Computed properties of TiCu2Ag6 (Immm)

This crystal was built from TiCu8 (I4/mmm) by replacing 75% of the Cu by Ag in an ordered pattern.

Structure relaxed by r2SCAN in our DFT code. Also run on that structure: the hybrid HSE06 (our DFT code). Relaxed separately: PBEsol (our DFT code) and the machine-learned potential PET-OMat-S.

Computing times, on virtual CPUs of a shared AMD EPYC server
Method | k-points | One run
r2SCAN (our DFT code) | 9×9×9 | 91 s on 4 CPUs
r2SCAN (VASP) | 9×9×9 | not given
PBEsol (our DFT code) | 9×9×9 | 1.9 min on 2 CPUs
HSE06 (our DFT code) | 9×9×9 | 3.4 min on 16 CPUs
HSEsol (our DFT code) | 9×9×9 | 4.9 min on 16 CPUs
PET-OMat-S | n/a | under 1 s on 1 CPU
PBEsol+DMFT (w2dynamics) | 10×10×10 | not given
One run is the wall time to compute the 9-atom cell from scratch, at fixed geometry with those k-points, plus any analysis of its bands, orbitals and charges, which differs between methods. DMFT's k-points and times are for primitive cells, which can have fewer atoms, and one run covers its bands and all the iterations of its loop.

r2SCAN tends to overstate a metal's moments. HSE06 tends to make a metal's bands too wide and its moments too large, so a GGA is often nearer to measurement. The density of states is a broadened average over interpolated bands, and can be 20% or more from the value at the Fermi level itself. Bulk TiCu2Ag6 was computed with parallel spins. At its relaxed geometry under PBEsol, one antiparallel start ends within 15 meV per magnetic atom, so the true order is left open. That test may not hold for r2SCAN, which finds much larger moments. A review of the runs doubts the formation energy, spin moment per atom and density of states from HSE06 (our DFT code) and HSEsol (our DFT code), as the run may have ended in a false, metastable or unconverged electronic or spin state.

data_TiCu2Ag6
_symmetry_space_group_name_H-M 'Immm'
_symmetry_Int_Tables_number 71
_cell_length_a 3.959
_cell_length_b 8.51
_cell_length_c 8.594
_cell_angle_alpha 90
_cell_angle_beta 90
_cell_angle_gamma 90
loop_
_atom_site_label
_atom_site_fract_x
_atom_site_fract_y
_atom_site_fract_z
Ti1 0 0 0
Ag1 0 0.3305 0.3352
Ag2 0 0 0.3404
Cu1 0 0.3331 0

Property | r2SCAN | HSE06 | PBEsol | PET-OMat-S
Formation energy (eV/atom) | 0.146 | n/a | 0.117 | 0.110
Spin moment per atom (μB) | 0.20 | 0.23 | 0.08 | n/a
Volume per atom (Å³) | 16.08 | n/a | 15.51 | 16.45
Bulk modulus (GPa) | n/a | n/a | n/a | 99
Density of states within 0.4 eV of E_F (states/eV per atom) | 0.56 | 0.32 | 0.71 | n/a

It has no band gap in r2SCAN. It has none in HSE06 or HSEsol either. Dynamical mean-field theory (PBEsol+DMFT in w2dynamics; U = 3.7 eV and J = 0.57 eV on Ti d) describes the paramagnet at 600 K. Such results depend on U and J. The paramagnet is a metal whose quasiparticles are damped, so its mass enhancement is rough. It has a mass enhancement of 1.5 and unscreened d moments of up to 1.0 μB.

At 0 K, PET-OMat-S finds no imaginary vibration in a supercell of 72 atoms. In r2SCAN it is unstable against its elements.